Relaxed structures from a DFT study of interstitial N in HfZrO4 (Cmmm)

They can include metastable forms and reference structures, such as a clean host or a free molecule. Learned potentials proposed many of the starting structures, and made any amorphous part.

A periodic cell (Hf12NO48Zr12, charge +1, atomic moments summing to 1.6 μB), relaxed in r2SCAN:
73
Lattice="6.855 -6.8707 0 -6.855 -6.8707 0 0 0 -9.7154" pbc="T T T"
Hf -3.417 -10.298 -9.704
O -1.339 -10.31 -9.702
O -4.781 -6.867 -9.693
Hf -0.003 -6.845 -9.714
O 2.076 -6.843 -9.696
O 1.336 -3.424 -9.642
Zr -0.218 -3.413 -8.225
O 0.015 -12.392 -8.09
Zr 0.076 -10.281 -8.122
O -3.304 -8.969 -8.103
O 3.461 -8.973 -8.104
O 0.008 -8.169 -8.091
Zr -3.412 -6.853 -8.103
Zr 3.434 -6.855 -8.095
O -0.037 -5.505 -8.095
O -3.373 -4.73 -8.109
O 3.452 -4.73 -8.071
O -0.121 -1.295 -8.145
N 1.425 -2.797 -6.698
Hf -3.179 -10.295 -6.476
O -1.231 -10.274 -6.479
O 1.388 -10.291 -6.479
Hf 3.43 -10.291 -6.478
O -4.774 -6.857 -6.49
O -2.08 -6.863 -6.476
Hf -0.002 -6.847 -6.466
O 2.083 -6.846 -6.467
O 4.776 -6.848 -6.482
O -1.33 -3.43 -6.475
Hf 0.002 -0.001 -6.494
O 1.452 -3.991 -6.198
O 0.008 -12.405 -4.875
O -3.404 -8.979 -4.882
O 0.02 -8.183 -4.863
Zr -3.419 -6.854 -4.86
Zr 3.446 -6.856 -4.856
Zr 0.074 -10.297 -4.832
O 3.481 -8.98 -4.849
O -0.106 -5.537 -4.826
O -3.396 -4.736 -4.85
O 3.56 -4.743 -4.85
O -0.056 -1.324 -4.849
Zr -0.218 -3.42 -4.737
Hf -3.415 -10.286 -3.254
O -1.338 -10.267 -3.254
O -4.78 -6.861 -3.261
O 2.075 -6.841 -3.264
O 1.336 -3.414 -3.321
Hf -0.007 -13.714 -3.239
O 1.349 -10.29 -3.215
Hf 3.395 -10.292 -3.216
O -2.095 -6.885 -3.222
Hf -0.01 -6.864 -3.233
O 4.77 -6.862 -3.217
O -1.363 -3.428 -3.127
O -0.002 -12.39 -1.637
Zr -0.052 -10.279 -1.62
O -3.462 -8.981 -1.613
O 3.392 -8.96 -1.622
O 0.002 -8.177 -1.605
Zr -3.454 -6.861 -1.62
Zr 3.4 -6.848 -1.621
O 0.038 -5.521 -1.623
O -3.46 -4.747 -1.618
O 3.39 -4.727 -1.629
Zr 0.157 -3.412 -1.625
O 0.04 -1.306 -1.624
O -1.364 -3.399 -0.122
Hf -0.013 -13.7 -0.012
O 1.348 -10.287 -0.026
Hf 3.394 -10.287 -0.024
O -2.083 -6.844 -0.023
O 4.758 -6.821 -0.021

A periodic cell (Hf12NO48Zr12, charge +1), relaxed in r2SCAN:
73
Lattice="6.855 -6.8707 0 -6.855 -6.8707 0 0 0 -9.7154" pbc="T T T"
Hf -3.453 -10.264 -9.705
Hf 3.396 -10.259 -9.704
O 1.335 -10.176 -9.71
O -4.818 -6.905 -9.701
O 4.798 -6.896 -9.692
O -2.097 -6.846 -9.697
O 2.071 -6.839 -9.694
O -1.36 -3.383 -9.707
O 1.309 -3.389 -9.705
O 0.037 -12.227 -8.67
Zr -0.049 -10.097 -8.098
O -3.468 -8.946 -8.088
O 3.426 -8.947 -8.079
O -0.019 -8.102 -8.072
Zr -3.436 -6.844 -8.085
Zr 3.412 -6.843 -8.085
O -0.022 -5.526 -8.076
O -3.471 -4.73 -8.087
O 3.453 -4.725 -8.074
Zr -0.031 -3.476 -8.082
O -0.021 -1.31 -8.089
N -0.094 -12.184 -7.416
Hf 3.405 -10.264 -6.463
Hf -3.454 -10.249 -6.458
O 1.334 -10.218 -6.479
O -4.832 -6.889 -6.477
O 4.796 -6.896 -6.465
O -2.106 -6.848 -6.46
O 2.069 -6.841 -6.468
O 1.305 -3.367 -6.455
O -1.401 -10.119 -6.429
Hf -0.017 -6.85 -6.431
O -1.356 -3.377 -6.45
Hf -0.013 -0.335 -6.312
O -0.013 -12.467 -4.876
Zr -0.025 -10.349 -4.86
O -3.465 -4.736 -4.867
O 3.417 -4.734 -4.871
O -3.494 -8.953 -4.813
O 3.417 -8.958 -4.829
O 0.006 -8.208 -4.848
Zr -3.452 -6.843 -4.835
Zr 3.402 -6.84 -4.835
O -0.02 -5.579 -4.822
Zr -0.017 -3.516 -4.814
O -0.021 -1.408 -4.648
Hf -0.017 -13.637 -3.224
O -1.358 -10.329 -3.228
O 1.314 -10.33 -3.225
Hf 3.402 -10.297 -3.224
O -2.099 -6.866 -3.23
Hf -0.015 -6.949 -3.221
O 2.068 -6.855 -3.22
O -4.787 -6.801 -3.217
O 4.752 -6.803 -3.225
O -1.378 -3.515 -3.223
O 1.331 -3.523 -3.217
Hf 3.407 -3.428 -3.221
O -0.015 -1.408 -1.766
Zr -0.017 -10.338 -1.598
O -3.468 -8.96 -1.625
O 3.427 -8.956 -1.628
O -0.018 -8.207 -1.593
Zr -3.44 -6.845 -1.611
Zr 3.421 -6.844 -1.607
O -0.021 -5.581 -1.616
O -3.461 -4.736 -1.581
O 3.417 -4.738 -1.581
Zr -0.027 -3.522 -1.625
O -0.02 -12.468 -1.545
Hf -0.006 -0.313 -0.145
O -1.385 -10.201 -0.001
Hf -0.011 -6.849 -0.007

A periodic cell (Hf12NO48Zr12, atomic moments summing to 0.7 μB), relaxed in r2SCAN:
73
Lattice="6.855 -6.8707 0 -6.855 -6.8707 0 0 0 -9.7154" pbc="T T T"
O 1.407 -10.301 -9.705
O -4.77 -6.934 -9.714
N -3.044 -4.967 -8.613
O 0.043 -12.456 -8.086
Zr 0.039 -10.34 -8.085
O -3.391 -9.061 -8.111
O 3.436 -9.009 -8.087
O 0.022 -8.23 -8.096
Zr -3.425 -6.991 -8.089
Zr 3.434 -6.845 -8.104
O -0.014 -5.585 -8.132
O 3.439 -4.789 -8.113
Zr -0.006 -3.474 -8.131
O -0.004 -1.362 -8.108
O -3.903 -4.974 -7.56
O -1.339 -10.354 -6.496
O -2.07 -6.91 -6.484
Hf 0.002 -6.91 -6.488
O 2.094 -6.898 -6.481
O 4.776 -6.92 -6.486
O -1.369 -3.451 -6.502
O 1.345 -3.458 -6.503
Hf 3.431 -3.449 -6.482
Hf 0.022 -0.065 -6.477
O 1.333 -10.184 -6.428
Hf 3.426 -10.14 -6.375
O -4.791 -7.119 -6.411
O 0.031 -12.44 -4.892
Zr -0.016 -10.324 -4.854
O -3.36 -9.009 -4.863
Zr -3.425 -6.88 -4.865
Zr 3.447 -6.83 -4.857
O 0.006 -5.569 -4.887
O -3.415 -4.756 -4.888
O 3.443 -4.76 -4.872
Zr -0.002 -3.462 -4.878
O 3.434 -8.957 -4.777
O -0.015 -8.204 -4.847
O -0.05 -1.357 -4.833
O 1.36 -10.365 -3.256
O -4.759 -6.88 -3.251
O 2.09 -6.825 -3.257
O 1.368 -3.459 -3.286
Hf -3.406 -10.288 -3.248
O -1.33 -10.33 -3.21
Hf -6.836 -6.874 -3.245
O -2.072 -6.878 -3.233
Hf 0.006 -6.874 -3.248
O 4.791 -6.823 -3.248
Hf -3.409 -3.525 -3.243
O -1.322 -3.499 -3.246
O 3.462 -8.941 -1.765
O 0.078 -8.228 -1.665
O 0.036 -1.337 -1.651
O 0.026 -12.441 -1.606
Zr 0.047 -10.332 -1.618
O -3.462 -9.004 -1.642
Zr -3.402 -6.857 -1.602
Zr 3.429 -6.826 -1.646
O 0 -5.569 -1.602
O 3.446 -4.759 -1.63
O -3.417 -4.747 -1.614
Zr 0.055 -3.454 -1.646
Hf 3.471 -10.077 -0.104
O -2.039 -7.128 -0.08
O -1.304 -3.314 -0.069
Hf -3.39 -10.308 -0.026
O -1.307 -10.335 -0.002
Hf -0.007 -6.94 -0.019
O 2.103 -6.941 -0.014
O 4.778 -6.919 -0.014
O 1.373 -3.475 0.001
Hf 0.016 -0.042 -0.007

A periodic cell (Hf12NO48Zr12, atomic moments summing to 0.8 μB), relaxed in r2SCAN:
73
Lattice="6.855 -6.8707 0 -6.855 -6.8707 0 0 0 -9.7154" pbc="T T T"
Hf -3.434 -10.291 -9.705
Hf -6.817 -6.864 -9.707
O -2.044 -6.883 -9.679
O 4.812 -6.855 -9.689
Hf 0.046 -6.848 -9.714
Hf -3.408 -3.434 -9.706
O -1.33 -3.436 -9.705
O -1.334 -10.294 -9.644
O -3.632 -8.952 -8.153
O 0.212 -8.152 -8.15
O 0.093 -12.422 -8.103
Zr 0.098 -10.295 -8.069
O 3.464 -8.966 -8.093
Zr -3.435 -6.863 -8.097
Zr 3.445 -6.85 -8.09
O 0.009 -5.538 -8.081
O -3.429 -4.739 -8.076
O 3.452 -4.731 -8.08
Zr -0.006 -3.431 -8.095
O 0.028 -1.318 -8.083
O -1.541 -9.507 -6.882
O 1.401 -10.242 -6.452
Hf -6.831 -6.859 -6.468
O -4.749 -6.864 -6.454
O -2.058 -6.863 -6.492
Hf 0.031 -6.896 -6.49
O 2.112 -6.856 -6.469
O 4.802 -6.844 -6.462
Hf -3.372 -3.406 -6.465
O -1.321 -3.431 -6.455
O 1.326 -3.447 -6.474
Hf 3.357 -3.406 -6.466
N -1.351 -10.747 -6.329
O 0.042 -8.231 -4.862
Zr -3.399 -6.855 -4.853
O 0.042 -5.568 -4.862
O 0.031 -1.331 -4.859
O 0.109 -12.432 -4.817
O -3.408 -8.974 -4.845
O 3.438 -8.973 -4.832
Zr 3.441 -6.837 -4.846
O 3.309 -4.754 -4.811
O -3.425 -4.739 -4.841
Zr 0.048 -3.455 -4.836
Zr 0.225 -10.343 -4.734
O -1.29 -10.308 -3.255
O -2.04 -6.869 -3.251
O 4.816 -6.855 -3.251
Hf -3.384 -10.298 -3.236
Hf -6.811 -6.901 -3.223
O -4.729 -6.876 -3.215
Hf 0.041 -6.895 -3.239
O 2.116 -6.897 -3.21
Hf -3.354 -3.417 -3.212
O -1.309 -3.437 -3.241
O 1.373 -3.406 -3.212
O 1.409 -10.325 -3.118
O -0.006 -12.421 -1.615
Zr -0.059 -10.314 -1.552
O -3.379 -8.976 -1.606
O 3.482 -8.972 -1.597
O 0.016 -8.195 -1.606
Zr -3.364 -6.863 -1.613
Zr 3.489 -6.855 -1.612
O 0.019 -5.549 -1.649
O -3.351 -4.751 -1.607
O 3.481 -4.744 -1.623
Zr 0.027 -3.448 -1.608
O 0.025 -1.334 -1.599
O 1.365 -10.325 -0.003
O -4.742 -6.827 -0.034
O 2.132 -6.803 -0.018
O 1.348 -3.487 -0.005

A periodic cell (Hf12NO48Zr12, charge -1), relaxed in r2SCAN:
73
Lattice="6.855 -6.8707 0 -6.855 -6.8707 0 0 0 -9.7154" pbc="T T T"
O 1.369 -10.398 -9.677
Hf -3.409 -10.29 -9.713
O -1.328 -10.329 -9.697
Hf 3.43 -10.295 -9.712
O -2.096 -6.723 -9.652
O -1.333 -3.433 -9.713
O 2.128 -6.707 -9.64
O 0.003 -12.436 -8.082
Zr 0.022 -10.332 -8.095
O -3.41 -8.945 -8.114
O 3.44 -8.945 -8.118
O 0.019 -8.207 -8.11
Zr -3.424 -6.823 -8.099
Zr 3.476 -6.824 -8.101
O 0.035 -5.556 -8.087
O -3.42 -4.712 -8.066
O 3.471 -4.71 -8.073
Zr 0.02 -3.46 -8.1
O 0.021 -1.333 -8.113
O -1.33 -10.287 -6.478
O 1.365 -10.291 -6.476
Hf -3.403 -10.245 -6.478
Hf 3.443 -10.242 -6.477
O -2.064 -6.865 -6.477
Hf 0.03 -6.875 -6.477
O 2.115 -6.866 -6.477
O 4.811 -6.86 -6.478
O -4.772 -6.846 -6.476
O -1.328 -3.413 -6.478
O 1.366 -3.414 -6.476
Hf 0.023 -0.039 -6.477
O 0 -12.436 -4.872
Zr 0.019 -10.331 -4.859
Zr -3.423 -6.824 -4.856
Zr 3.478 -6.822 -4.853
O 0.036 -5.556 -4.866
O -3.418 -4.711 -4.889
O 3.473 -4.71 -4.882
Zr 0.017 -3.46 -4.854
O -3.41 -8.945 -4.841
O 3.44 -8.944 -4.837
O 0.019 -8.206 -4.843
O 0.021 -1.333 -4.84
O 1.367 -10.396 -3.278
O -1.33 -10.329 -3.255
O -2.096 -6.723 -3.302
O 2.129 -6.707 -3.315
Hf -3.41 -10.288 -3.241
Hf 3.429 -10.294 -3.244
Hf -6.841 -6.86 -3.224
Hf 0.02 -6.916 -3.214
O 4.786 -6.852 -3.204
O -4.756 -6.847 -3.22
O -1.334 -3.433 -3.24
O 1.363 -3.436 -3.237
O 0.039 -12.408 -1.619
Zr 0.012 -10.267 -1.619
O -3.412 -8.957 -1.619
O 3.406 -8.958 -1.619
O -0.795 -8.163 -1.619
N 0.71 -8.212 -1.618
Zr -3.359 -6.837 -1.619
Zr 3.348 -6.843 -1.619
O -0.003 -5.544 -1.619
O -3.404 -4.728 -1.621
O 3.447 -4.726 -1.62
Zr 0.008 -3.45 -1.619
O 0.014 -1.325 -1.619
Hf -6.842 -6.86 -0.014
Hf 0.021 -6.916 -0.023
O 4.787 -6.85 -0.035
O -4.755 -6.848 -0.02
O 1.364 -3.436 -0.002

A periodic cell (Hf12NO48Zr12, charge -1), relaxed in r2SCAN:
73
Lattice="6.855 -6.8707 0 -6.855 -6.8707 0 0 0 -9.7154" pbc="T T T"
Hf -0.036 -13.665 -9.674
Hf -3.437 -10.287 -9.704
Hf 3.401 -10.29 -9.703
O -2.105 -6.865 -9.682
Hf -0.018 -6.851 -9.685
O 2.065 -6.866 -9.663
O -1.369 -3.402 -9.697
O 1.328 -3.411 -9.701
O 0.79 -12.417 -8.131
Zr -0.022 -10.315 -8.078
O -3.46 -8.984 -8.08
O 3.404 -8.984 -8.077
O -0.044 -8.174 -8.079
Zr -3.499 -6.872 -8.084
Zr 3.508 -6.868 -8.075
O -0.018 -5.516 -8.081
O -3.447 -4.754 -8.083
O 3.444 -4.754 -8.078
Zr -0.016 -3.39 -8.08
O 0.002 -1.297 -8.08
N -0.722 -12.368 -8.038
Hf -0.013 -13.668 -6.48
Hf -3.437 -10.286 -6.455
Hf 3.403 -10.295 -6.459
O -2.103 -6.867 -6.479
Hf -0.014 -6.851 -6.476
O 2.068 -6.861 -6.494
O -1.369 -3.407 -6.462
O 1.328 -3.409 -6.457
O 1.322 -10.266 -6.448
O -1.375 -10.175 -6.422
O -4.762 -6.977 -6.397
O 4.728 -7.014 -6.383
O -0.023 -12.378 -4.854
O -0.027 -5.509 -4.859
O -3.448 -4.767 -4.859
O 3.412 -4.767 -4.864
Zr -0.027 -10.251 -4.84
O -3.446 -8.999 -4.808
O 3.372 -9.003 -4.817
O -0.003 -8.147 -4.826
Zr -3.429 -6.886 -4.844
Zr 3.38 -6.889 -4.845
Zr -0.024 -3.382 -4.844
O -0.04 -1.288 -4.824
O -1.37 -10.297 -3.224
O 1.324 -10.3 -3.223
O -2.089 -6.861 -3.222
O 2.039 -6.852 -3.224
O -4.796 -6.845 -3.224
Hf -0.028 -6.801 -3.222
O 4.737 -6.845 -3.22
Hf 6.822 -6.837 -3.22
Hf -3.457 -3.468 -3.222
Hf 3.408 -3.471 -3.222
O -1.371 -3.43 -3.221
O 1.322 -3.432 -3.222
O -0.026 -12.375 -1.582
Zr -0.023 -10.249 -1.601
O -3.438 -9.002 -1.635
O 3.378 -9.001 -1.631
O -0.01 -8.145 -1.619
Zr -3.44 -6.889 -1.602
Zr 3.367 -6.886 -1.598
O -0.02 -5.508 -1.583
O -3.453 -4.766 -1.583
O 3.406 -4.768 -1.58
Zr -0.022 -3.38 -1.599
O -0.031 -1.285 -1.61
O 4.722 -7.008 -0.06
O -1.374 -10.196 -0.021
O 1.324 -10.239 -0.004
O -4.764 -6.994 -0.049

A periodic cell (Hf12NO48Zr12, charge +3), relaxed in r2SCAN:
73
Lattice="6.855 -6.8707 0 -6.855 -6.8707 0 0 0 -9.7154" pbc="T T T"
Hf -3.329 -10.292 -9.687
O -2.116 -6.857 -9.702
O 4.754 -6.918 -9.65
O -4.842 -6.821 -9.701
O 1.407 -3.413 -9.711
O -1.209 -10.237 -9.559
Zr 0.532 -9.926 -8.233
O 3.056 -9.052 -8.137
O -3.41 -8.992 -8.057
O 0.027 -8.062 -8.094
Zr -3.468 -6.861 -8.092
Zr 3.333 -6.919 -8.09
O -0.027 -5.478 -8.095
O 3.429 -4.776 -8.081
O -3.402 -4.749 -8.1
Zr 0.016 -3.407 -8.128
O 0.031 -1.256 -8.1
O -0.352 -12.061 -7.804
N -1.305 -11.693 -7.013
O -1.255 -10.414 -6.774
O 4.72 -7.162 -6.499
O -4.844 -6.866 -6.482
O -2.114 -6.838 -6.477
Hf -0.05 -6.767 -6.451
O 2.032 -6.805 -6.456
Hf -3.38 -3.45 -6.454
O -1.337 -3.356 -6.494
Hf 3.237 -3.405 -6.454
O 1.369 -10.387 -6.448
O 1.288 -3.397 -6.447
Hf -0.042 -0.224 -6.34
O -0.042 -12.427 -4.906
O -3.392 -8.994 -4.887
O -0.018 -8.23 -4.916
Zr 3.397 -6.893 -4.855
O -3.413 -4.754 -4.855
O 3.477 -4.762 -4.906
O 3.346 -9.011 -4.835
Zr -3.45 -6.863 -4.849
O -0.038 -5.551 -4.813
Zr -0.063 -3.488 -4.806
O 0.001 -1.36 -4.758
Zr 0.214 -10.296 -4.738
Hf -3.386 -10.328 -3.257
O -1.298 -10.324 -3.314
O 4.752 -6.864 -3.251
O 1.387 -3.46 -3.265
Hf -0.034 -13.654 -3.235
O 1.367 -10.341 -3.155
O -2.106 -6.904 -3.246
Hf -0.031 -6.949 -3.236
O 2.054 -6.886 -3.225
O -4.807 -6.841 -3.231
Hf -3.371 -3.431 -3.211
O -1.319 -3.425 -3.2
O -0.022 -5.539 -1.67
O 0.001 -1.336 -1.666
O -0.097 -12.44 -1.57
Zr -0.145 -10.318 -1.592
O -3.358 -9.006 -1.619
O 3.475 -8.981 -1.615
O -0.044 -8.197 -1.58
Zr -3.448 -6.887 -1.623
Zr 3.41 -6.875 -1.617
O -3.353 -4.782 -1.633
O 3.539 -4.741 -1.599
Zr 0.11 -3.473 -1.637
O 1.431 -10.397 -0.204
Hf -3.328 -3.485 -0.056
Hf -0.047 -0.159 -0.121
Hf -0.054 -6.757 -0.038
O 2.037 -6.833 -0.026
O -1.286 -3.363 -0.011

A periodic cell (Hf12NO48Zr12, charge +2, atomic moments summing to 0.8 μB), relaxed in r2SCAN:
73
Lattice="6.855 -6.8707 0 -6.855 -6.8707 0 0 0 -9.7154" pbc="T T T"
Hf -3.334 -10.294 -9.694
O -4.831 -6.837 -9.697
O -2.121 -6.839 -9.688
O -1.29 -3.386 -9.706
O -1.24 -10.217 -9.601
O 4.749 -6.881 -9.64
Zr 0.469 -9.946 -8.232
O -0.001 -12.14 -8.108
O -3.39 -8.989 -8.056
O 3.122 -9.027 -8.137
O -0.026 -8.061 -8.079
Zr -3.487 -6.858 -8.071
Zr 3.35 -6.885 -8.065
O -0.022 -5.465 -8.091
O 3.338 -4.77 -8.099
O -3.433 -4.744 -8.082
Zr 0.047 -3.382 -8.115
O -0.004 -1.248 -8.083
N -1.054 -12.006 -7.23
O -1.197 -10.709 -6.81
O -4.857 -6.882 -6.463
O -2.13 -6.819 -6.467
Hf 3.305 -3.451 -6.481
Hf -3.374 -3.412 -6.455
O -1.326 -3.37 -6.49
O 1.381 -10.299 -6.44
O 4.656 -7.239 -6.435
O 2.015 -6.808 -6.444
Hf -0.064 -6.747 -6.446
O 1.331 -3.407 -6.438
Hf -0.103 -0.119 -6.353
O -3.357 -9.006 -4.9
O -0.057 -8.21 -4.914
O -3.421 -4.755 -4.863
O 3.482 -4.776 -4.89
O -0.017 -12.411 -4.831
Zr 0.166 -10.305 -4.773
O 3.342 -9.018 -4.803
Zr -3.483 -6.871 -4.848
Zr 3.365 -6.911 -4.828
O -0.037 -5.531 -4.803
Zr -0.047 -3.451 -4.816
O -0.031 -1.329 -4.778
Hf -3.399 -10.326 -3.254
O -1.32 -10.293 -3.304
O 1.376 -3.423 -3.258
Hf -0.046 -13.679 -3.21
O 1.348 -10.317 -3.188
O -4.811 -6.87 -3.217
O -2.12 -6.884 -3.24
Hf -0.048 -6.933 -3.232
O 2.036 -6.895 -3.196
O 4.738 -6.866 -3.232
Hf -3.392 -3.452 -3.211
O -1.327 -3.417 -3.207
O -0.032 -5.521 -1.66
O -0.083 -12.406 -1.582
Zr -0.135 -10.295 -1.606
O -3.373 -9 -1.619
O 3.487 -8.987 -1.612
O -0.065 -8.17 -1.579
Zr -3.446 -6.888 -1.61
Zr 3.404 -6.882 -1.592
O -3.386 -4.779 -1.615
O 3.516 -4.748 -1.605
Zr 0.083 -3.438 -1.626
O -0.021 -1.313 -1.614
O 1.427 -10.318 -0.201
Hf -0.039 -0.071 -0.066
O 2.032 -6.858 -0.005
Hf -0.054 -6.749 -0.028
Hf -3.335 -3.467 -0.028
O 1.396 -3.389 -0.003

A periodic cell (Hf24NO96Zr24, charge -3), relaxed in r2SCAN:
145
Lattice="-13.71 0 0 -6.855 -6.8707 9.7154 -6.855 6.8707 9.7154" pbc="T T T"
O -11.63 0.009 0.018
O -4.784 -0.001 0.02
Zr -10.232 0.001 1.596
Zr -3.424 -0.001 1.554
O -15.767 0 3.238
Hf -13.691 0.003 3.228
O -11.601 0.003 3.23
O -8.906 -0.007 3.238
Hf -6.824 -0.008 3.236
O -4.744 -0.003 3.22
O -6.796 -1.322 4.848
Zr -17.108 -0.002 4.841
O -6.791 1.306 4.843
Zr -13.619 -3.435 4.862
O -17.117 -2.111 4.866
O -10.235 -2.124 4.891
O -13.686 -1.319 4.859
Zr -10.253 0.018 4.873
O -13.682 1.323 4.859
O -17.108 2.106 4.864
O -10.213 2.132 4.875
Zr -13.595 3.442 4.867
Zr -6.787 3.431 4.86
Hf -10.146 -3.722 6.477
Hf -17.077 -3.45 6.477
O -12.31 -3.467 6.477
O -15.006 -3.419 6.477
O -5.464 -3.447 6.477
O -8.127 -3.291 6.477
O -15.766 -0.002 6.477
Hf -13.684 0.004 6.477
O -11.609 0.009 6.477
O -8.894 0 6.477
Hf -6.825 -0.005 6.477
O -4.742 -0.002 6.477
O -8.104 3.273 6.477
Hf -17.062 3.443 6.477
O -14.993 3.419 6.477
O -5.447 3.42 6.477
O -12.298 3.484 6.477
Hf -10.102 3.807 6.477
O -6.894 -5.558 8.093
O -13.72 -5.539 8.101
O -17.128 -4.755 8.093
Zr -13.619 -3.436 8.092
Zr -6.804 -3.449 8.095
O -17.117 -2.111 8.088
O -10.235 -2.124 8.062
O -13.685 -1.319 8.095
O -6.796 -1.322 8.106
Zr -17.109 -0.002 8.113
Zr -10.254 0.018 8.081
O -13.682 1.323 8.095
O -6.791 1.306 8.11
O -17.109 2.106 8.09
O -10.214 2.131 8.079
Zr -13.596 3.442 8.087
Zr -6.787 3.432 8.093
O -17.125 4.749 8.095
O -13.707 5.546 8.095
O -6.814 5.536 8.102
O -10.487 -4.732 8.265
O -10.533 4.748 8.285
O -19.201 -3.439 9.726
Hf -17.111 -3.42 9.722
O -15.035 -3.438 9.693
Hf -10.281 -3.359 9.697
O -8.189 -3.429 9.687
Hf -20.534 -0.007 9.718
O -18.454 -0.002 9.734
O -15.767 -0.001 9.717
Hf -13.691 0.002 9.726
O -11.602 0.003 9.724
O -8.907 -0.007 9.716
O -19.193 3.418 9.736
Hf -17.103 3.415 9.723
O -15.029 3.441 9.69
Hf -10.278 3.365 9.699
O -8.183 3.444 9.685
O -12.371 -3.348 9.768
O -12.369 3.333 9.776
O -20.579 -5.556 11.322
O -13.715 -5.546 11.334
O -17.102 -4.775 11.29
O -10.237 -4.75 11.335
Zr -20.597 -3.447 11.333
Zr -13.738 -3.429 11.34
O -17.101 -2.12 11.324
O -20.563 -1.331 11.339
O -13.717 -1.32 11.342
O -20.569 1.325 11.336
O -13.725 1.314 11.348
O -17.092 2.121 11.335
Zr -20.593 3.441 11.33
Zr -13.742 3.424 11.337
O -17.109 4.776 11.289
O -10.246 4.751 11.345
O -13.709 5.539 11.33
O -20.571 5.551 11.327
O -10.255 -2.095 11.381
Zr -17.134 -0.001 11.4
Zr -10.232 0.001 11.358
O -10.248 2.095 11.379
O -19.224 -3.538 12.893
O -12.338 -3.453 12.934
Hf -10.247 -3.455 12.946
O -18.494 -0.002 12.934
O -11.63 0.009 12.936
O -12.346 3.432 12.943
O -19.226 3.523 12.902
Hf -10.256 3.45 12.947
Hf -17.133 -3.506 12.97
O -21.884 -3.43 12.979
O -15.038 -3.425 12.985
O -22.641 -0.005 12.98
Hf -20.547 0 12.963
O -15.774 -0.011 12.99
Hf -13.703 -0.006 12.976
O -21.89 3.433 12.976
O -15.044 3.441 12.982
Hf -17.136 3.512 12.972
O -17.39 -2.123 14.385
O -17.343 2.139 14.405
O -23.98 -2.121 14.575
O -20.562 -1.325 14.575
O -13.669 -1.335 14.567
Zr -10.368 -0.004 14.605
O -20.575 1.332 14.569
O -13.747 1.314 14.577
O -23.982 2.116 14.576
Zr -13.659 3.422 14.575
Zr -17.074 0 14.677
N -15.976 -1.12 16.192
O -22.678 0.002 16.192
Hf -20.589 0.008 16.193
Hf -14.143 -0.034 16.192
O -11.668 -0.004 16.192
O -18.551 0.051 16.193
O -15.993 1.188 16.193
Zr -17.073 -0.001 17.708
Zr -24.077 -0.004 17.78
O -22.641 -0.005 19.405
Hf -20.547 0 19.422
O -15.774 -0.011 19.395
Hf -13.703 -0.007 19.409
